Relaxed structures: SnPbSi3CGe4

Films of SnPbSi3CGe4 with (010) faces were cut to different thicknesses. Each has the bulk's composition, and bare surfaces. Indices refer to the conventional cell of the ordered crystal (Cm). The in-plane lattice was held at the bulk's, and all atoms relaxed.

The (010) surface of SnPbSi3CGe4 (Cm), 3.9 Å film, relaxed in PBE:
20
Lattice="20.1616 -0.0037 0 -0.0761 5.6763 0 0 0 14.9453" pbc="T T F"
Ge 16.251 1.424 5.658
Ge 11.866 1.547 5.948
Ge 7.877 1.906 6.247
Ge 3.884 1.808 6.376
Sn 14.192 2.565 6.95
Si 10.059 2.737 7.095
Pb 18.368 2.537 7.164
C 0.278 1.569 7.287
Si 11.843 5.337 7.404
Si 15.909 5.512 7.449
Si 1.8 2.5 7.541
Si 5.866 2.676 7.496
C 10.321 4.405 7.659
Pb 8.249 5.377 7.781
Si -0.059 5.577 7.851
Sn 4.073 5.405 7.995
Ge 13.927 4.645 8.569
Ge 17.92 4.742 8.698
Ge 1.747 4.387 8.997
Ge 6.132 4.264 9.287

The (010) surface of SnPbSi3CGe4 (Cm), 5.8 Å film, relaxed in PBE:
30
Lattice="20.1616 -0.0037 0 -0.0761 5.6763 0 0 0 16.8906" pbc="T T F"
Ge 11.794 0.214 6.167
Ge 16.71 0.409 6.185
Si 6.183 3.532 6.227
Ge 3.918 2.459 6.501
Pb 18.09 3.023 6.707
Sn 14.1 1.605 6.757
C 0.17 2.324 6.782
Si 1.602 3.372 6.93
Ge 7.792 1.929 7.198
Si 10.345 1.923 7.233
Ge 18.062 0.114 8.445
Sn 3.999 0.619 8.445
Si 0.122 1.541 8.445
C 10.768 3.286 8.445
Ge 14.128 3.714 8.445
Ge 5.229 3.965 8.445
Pb 8.562 4.637 8.445
Si 11.911 4.761 8.445
Ge 1.505 5.276 8.445
Si 15.48 5.669 8.445
Ge 7.792 1.929 9.693
Si 10.345 1.923 9.658
Si 1.602 3.372 9.96
Sn 14.1 1.605 10.134
C 0.17 2.324 10.109
Pb 18.09 3.023 10.183
Ge 3.918 2.459 10.39
Ge 11.794 0.214 10.724
Ge 16.71 0.409 10.706
Si 6.183 3.532 10.664

The (010) surface of SnPbSi3CGe4 (Cm), 7.8 Å film, relaxed in PBE:
40
Lattice="20.1616 -0.0037 0 -0.0761 5.6763 0 0 0 18.8359" pbc="T T F"
Ge 16.353 1.228 5.683
Ge 3.896 1.358 5.714
Ge 11.585 1.11 6.173
Sn 14.042 2.312 6.563
Pb 18.621 2.851 6.673
Si 2.009 2.423 6.895
C 0.428 1.61 7.054
Si 5.641 2.388 7.103
Si 10.306 2.754 7.416
Ge 7.982 1.967 7.636
Si 15.936 0.277 7.883
Ge 13.923 4.514 8.107
Sn 3.927 0.405 8.369
Si 0.192 0.475 8.443
Ge 1.748 4.256 8.422
Si 11.718 5.574 8.394
Ge 18.073 5.016 8.589
C 10.515 4.113 8.654
Ge 5.599 4.108 8.759
Pb 8.235 5.154 8.793
Pb 18.354 2.314 10.043
Ge 15.718 1.268 10.077
C 0.472 1.276 10.182
Ge 8.03 2.18 10.247
Ge 11.867 1.416 10.414
Si 1.676 2.737 10.442
Si 10.235 3.311 10.393
Sn 13.97 3.241 10.467
Ge 3.88 1.678 10.729
Si 5.817 3.117 10.953
Ge 18.025 4.803 11.2
Si 0.188 5.594 11.42
Si 15.684 5.224 11.733
C 10.471 4.446 11.782
Si 12.052 5.259 11.941
Pb 8.578 0.014 12.163
Sn 3.923 5.152 12.273
Ge 1.466 3.95 12.663
Ge 13.939 4.195 13.122
Ge 6.234 4.068 13.153
